Relaxed structures: Ba2ZrTaO6

In Ba2ZrTaO6, every Ba atom was replaced by Ca, Sr or Pb. Each began in the structure of Ba2ZrTaO6, and the atoms and the lattice relaxed within its symmetry.

Ba2ZrTaO6 (Fm-3m), relaxed in AM05 (VASP):
{"group": "Fm-3m", "cell": {"a": 8.262}, "sites": [["Ba", "8c", 0.25, 0.25, 0.25], ["O", "24e", 0, 0, 0.2557], ["Ta", "4b", 0, 0, 0.5], ["Zr", "4a", 0, 0, 0]]}

Ba2ZrTaO6 (Fm-3m), relaxed in HSEsol+SOC (our DFT code):
{"group": "Fm-3m", "cell": {"a": 8.212}, "sites": [["Ba", "8c", 0.25, 0.25, 0.25], ["O", "24e", 0, 0, 0.2558], ["Ta", "4b", 0, 0, 0.5], ["Zr", "4a", 0, 0, 0]]}

Ca2ZrTaO6 (Fm-3m), unstable to distortion according to a learned potential, relaxed in PBEsol (our DFT code):
{"group": "Fm-3m", "cell": {"a": 8.079}, "sites": [["Ca", "8c", 0.25, 0.25, 0.25], ["O", "24e", 0, 0, 0.2549], ["Ta", "4b", 0, 0, 0.5], ["Zr", "4a", 0, 0, 0]]}

Ca2ZrTaO6 (Fm-3m), unstable to distortion according to a learned potential, relaxed in AM05 (VASP):
{"group": "Fm-3m", "cell": {"a": 8.092}, "sites": [["Ca", "8c", 0.25, 0.25, 0.25], ["O", "24e", 0, 0, 0.2549], ["Ta", "4b", 0, 0, 0.5], ["Zr", "4a", 0, 0, 0]]}

Ca2ZrTaO6 (Fm-3m), unstable to distortion according to a learned potential, relaxed in HSE06 (our DFT code):
{"group": "Fm-3m", "cell": {"a": 8.09}, "sites": [["Ca", "8c", 0.25, 0.25, 0.25], ["O", "24e", 0, 0, 0.2551], ["Ta", "4b", 0, 0, 0.5], ["Zr", "4a", 0, 0, 0]]}

Ca2ZrTaO6 (Fm-3m), unstable to distortion according to a learned potential, relaxed in HSEsol+SOC (our DFT code):
{"group": "Fm-3m", "cell": {"a": 8.038}, "sites": [["Ca", "8c", 0.25, 0.25, 0.25], ["O", "24e", 0, 0, 0.255], ["Ta", "4b", 0, 0, 0.5], ["Zr", "4a", 0, 0, 0]]}

Sr2ZrTaO6 (Fm-3m), unstable to distortion according to a learned potential, relaxed in AM05 (VASP):
{"group": "Fm-3m", "cell": {"a": 8.163}, "sites": [["O", "24e", 0, 0, 0.2551], ["Sr", "8c", 0.25, 0.25, 0.25], ["Ta", "4b", 0, 0, 0.5], ["Zr", "4a", 0, 0, 0]]}

Sr2ZrTaO6 (Fm-3m), unstable to distortion according to a learned potential, relaxed in HSEsol+SOC (our DFT code):
{"group": "Fm-3m", "cell": {"a": 8.104}, "sites": [["O", "24e", 0, 0, 0.2552], ["Sr", "8c", 0.25, 0.25, 0.25], ["Ta", "4b", 0, 0, 0.5], ["Zr", "4a", 0, 0, 0]]}

Pb2ZrTaO6 (Fm-3m), relaxed in r2SCAN (our DFT code):
{"group": "Fm-3m", "cell": {"a": 8.219}, "sites": [["O", "24e", 0, 0, 0.2563], ["Pb", "8c", 0.25, 0.25, 0.25], ["Ta", "4b", 0, 0, 0.5], ["Zr", "4a", 0, 0, 0]]}

Pb2ZrTaO6 (Fm-3m), relaxed in AM05 (VASP):
{"group": "Fm-3m", "cell": {"a": 8.196}, "sites": [["O", "24e", 0, 0, 0.2559], ["Pb", "8c", 0.25, 0.25, 0.25], ["Ta", "4b", 0, 0, 0.5], ["Zr", "4a", 0, 0, 0]]}

Pb2ZrTaO6 (Fm-3m), relaxed in HSE06 (our DFT code):
{"group": "Fm-3m", "cell": {"a": 8.203}, "sites": [["O", "24e", 0, 0, 0.2562], ["Pb", "8c", 0.25, 0.25, 0.25], ["Ta", "4b", 0, 0, 0.5], ["Zr", "4a", 0, 0, 0]]}

Pb2ZrTaO6 (Fm-3m), relaxed in HSEsol+SOC (our DFT code):
{"group": "Fm-3m", "cell": {"a": 8.146}, "sites": [["O", "24e", 0, 0, 0.2564], ["Pb", "8c", 0.25, 0.25, 0.25], ["Ta", "4b", 0, 0, 0.5], ["Zr", "4a", 0, 0, 0]]}

Sr2ZrTaO6 (Fm-3m), held on the lattice of Ba2ZrTaO6, relaxed in r2SCAN (our DFT code):
{"group": "Fm-3m", "cell": {"a": 8.297}, "sites": [["O", "24e", 0, 0, 0.256], ["Sr", "8c", 0.25, 0.25, 0.25], ["Ta", "4b", 0, 0, 0.5], ["Zr", "4a", 0, 0, 0]]}

Sr2ZrTaO6 (Fm-3m), held on the lattice of Ba2ZrTaO6, relaxed in PBEsol (our DFT code):
{"group": "Fm-3m", "cell": {"a": 8.25}, "sites": [["O", "24e", 0, 0, 0.2555], ["Sr", "8c", 0.25, 0.25, 0.25], ["Ta", "4b", 0, 0, 0.5], ["Zr", "4a", 0, 0, 0]]}

Sr2ZrTaO6 (Fm-3m), held on the lattice of Ba2ZrTaO6, relaxed in AM05 (VASP):
{"group": "Fm-3m", "cell": {"a": 8.262}, "sites": [["O", "24e", 0, 0, 0.2555], ["Sr", "8c", 0.25, 0.25, 0.25], ["Ta", "4b", 0, 0, 0.5], ["Zr", "4a", 0, 0, 0]]}

Sr2ZrTaO6 (Fm-3m), held on the lattice of Ba2ZrTaO6, relaxed in HSE06 (our DFT code):
{"group": "Fm-3m", "cell": {"a": 8.274}, "sites": [["O", "24e", 0, 0, 0.2558], ["Sr", "8c", 0.25, 0.25, 0.25], ["Ta", "4b", 0, 0, 0.5], ["Zr", "4a", 0, 0, 0]]}

Sr2ZrTaO6 (Fm-3m), held on the lattice of Ba2ZrTaO6, relaxed in HSEsol+SOC (our DFT code):
{"group": "Fm-3m", "cell": {"a": 8.212}, "sites": [["O", "24e", 0, 0, 0.2557], ["Sr", "8c", 0.25, 0.25, 0.25], ["Ta", "4b", 0, 0, 0.5], ["Zr", "4a", 0, 0, 0]]}
